Relaxed structures: CrN

Films of CrN with (001) faces were cut to different thicknesses. Each has the bulk's composition, and bare surfaces. The in-plane lattice was held at the bulk's, and all atoms relaxed.

CrN (Fm-3m), spin-polarized, not the ground state, relaxed in r2SCAN (VASP):
{"group": "Fm-3m", "cell": {"a": 4.191}, "sites": [["Cr", "4a", 0, 0, 0], ["N", "4b", 0, 0, 0.5]]}

CrN (Fm-3m), spin-polarized, not the ground state, relaxed in TM (VASP):
{"group": "Fm-3m", "cell": {"a": 4.157}, "sites": [["Cr", "4a", 0, 0, 0], ["N", "4b", 0, 0, 0.5]]}

The (001) surface of CrN (Fm-3m), 6.1 Å film, spin-polarized, not the ground state, relaxed in r2SCAN (VASP):
6
Lattice="2.9636 0 0 0 2.9636 0 0 0 17.0524" pbc="T T F"
N 0 0 6.446
Cr 1.482 1.482 6.434
Cr 0 0 8.526
N 1.482 1.482 8.526
N 0 0 10.606
Cr 1.482 1.482 10.618

The (001) surface of CrN (Fm-3m), 6.1 Å film, spin-polarized, not the ground state, relaxed in TM (VASP):
6
Lattice="2.9393 0 0 0 2.9393 0 0 0 17.0524" pbc="T T F"
N 0 0 6.431
Cr 1.47 1.47 6.529
Cr 0 0 8.526
N 1.47 1.47 8.526
Cr 1.47 1.47 10.523
N 0 0 10.622

The (001) surface of CrN (Fm-3m), 18.2 Å film, spin-polarized, not the ground state, relaxed in r2SCAN (VASP):
18
Lattice="2.9636 0 0 0 2.9636 0 0 0 29.2095" pbc="T T F"
N 0 0 6.228
Cr 1.482 1.482 6.249
Cr 0 0 8.314
N 1.482 1.482 8.256
N 0 0 10.4
Cr 1.482 1.482 10.433
Cr 0 0 12.518
N 1.482 1.482 12.494
N 0 0 14.605
Cr 1.482 1.482 14.605
Cr 0 0 16.691
N 1.482 1.482 16.715
N 0 0 18.809
Cr 1.482 1.482 18.776
Cr 0 0 20.896
N 1.482 1.482 20.953
N 0 0 22.982
Cr 1.482 1.482 22.96

The (001) surface of CrN (Fm-3m), 18.2 Å film, spin-polarized, not the ground state, relaxed in TM (VASP):
18
Lattice="2.9393 0 0 0 2.9393 0 0 0 29.2095" pbc="T T F"
N 0 0 6.276
Cr 1.47 1.47 6.365
N 1.47 1.47 8.328
Cr 0 0 8.384
N 0 0 10.44
Cr 1.47 1.47 10.474
Cr 0 0 12.531
N 1.47 1.47 12.524
N 0 0 14.605
Cr 1.47 1.47 14.605
Cr 0 0 16.679
N 1.47 1.47 16.686
Cr 1.47 1.47 18.735
N 0 0 18.77
Cr 0 0 20.826
N 1.47 1.47 20.882
Cr 1.47 1.47 22.844
N 0 0 22.934
